Crystal record: LuYAu6 (R-3m)

This crystal was derived from ErYAg6 (R-3m; itself made from YAg3 by substitution) by replacing Er by Lu, then replacing Ag by Au.

We optimised the atoms and lattice with plane-wave PBEsol in GPAW, keeping the symmetry. For comparison we relaxed it with the machine-learned potential MACE-MPA-0.

Computing times, on virtual CPUs of a shared server
Method | k-points | One run
PBEsol (GPAW) | 10×10×10 | 5.4 min on 8 CPUs
MACE-MPA-0 | n/a | under 1 s on 1 CPU
One run is the wall time to compute the 8-atom cell from scratch, at fixed geometry with those k-points, plus any analysis of its bands, orbitals and charges, which differs between methods.

A machine-learned potential finds that this structure, once disturbed, distorts and gains at least 50 meV per atom. The density of states is a broadened average over interpolated bands, and can be 20% or more from the value at the Fermi level itself.

data_LuYAu6
_symmetry_space_group_name_H-M 'R-3m'
_symmetry_Int_Tables_number 166
_cell_length_a 4.769
_cell_length_b 4.769
_cell_length_c 23.387
_cell_angle_alpha 90
_cell_angle_beta 90
_cell_angle_gamma 120
loop_
_atom_site_label
_atom_site_fract_x
_atom_site_fract_y
_atom_site_fract_z
Y1 0 0 0
Au1 0 0 0.3766
Au2 0 0 0.1264
Au3 0 0 0.2506
Lu1 0 0 0.5

At 0 K, MACE-MPA-0 finds almost no stiffness against one strain.

Method | Formation energy (eV/atom) | Volume per atom (Å³) | Density of states at E_F (states/eV per atom)
PBEsol | −0.670 | 19.19 | 0.42
MACE-MPA-0 | −0.666 | 20.20 | n/a

It has no band gap in PBEsol.